Computed properties of BaCoOSe (Cmcm)

The starting structure is that of BaCoSO (Cmcm), with S replaced by Se.

Quantum ESPRESSO relaxed the cell in PBE, with GBRV 1.5 ultrasoft PBE pseudopotentials, cutoffs of 45 Ry for the orbitals and 360 Ry for the density, and Gaussian smearing of 0.1 eV. That geometry also served for LDA (VASP). A copy was also relaxed with the machine-learned potential PET-OMat-S.

Computing times, on virtual CPUs of a shared server
Method | k-points | One run
PBE (Quantum ESPRESSO) | 10×10×7 | 6.5 min on 16 CPUs
LDA (VASP) | 10×10×7 | not given
PET-OMat-S | n/a | under 1 s on 1 CPU
One run is the wall time to compute the 8-atom cell from scratch, at fixed geometry with those k-points, plus any analysis of its bands, orbitals and charges, which differs between methods.

The density of states is a broadened average over interpolated bands, and can be 20% or more from the value at the Fermi level itself. The spins were started parallel, and another order may lie lower.

{"space_group": "Cmcm (No. 63)", "abc_angstrom": [4.128, 12.979, 6.215], "angles": [90, 90, 90], "sites": [["O", "4a", 0, 0, 0], ["Co", "4c", 0, 0.0858, 0.25], ["Se", "4c", 0, 0.6865, 0.25], ["Ba", "4c", 0, 0.3885, 0.25]]}

Formation energy (eV/atom): PBE gives −1.382
Spin moment per atom (μB): PBE gives 0.75, LDA gives 0.71
Volume per atom (Å³): PBE gives 20.81, PET-OMat-S gives 21.73
Bulk modulus (GPa): PET-OMat-S gives 47
Density of states at E_F (states/eV per atom): PBE gives 0.50, LDA gives 0.72

It has no band gap in PBE, and the states at the Fermi level are mainly Co d.

At 0 K, PET-OMat-S finds it unstable, with imaginary vibration at the zone centre (down to 30i cm⁻¹).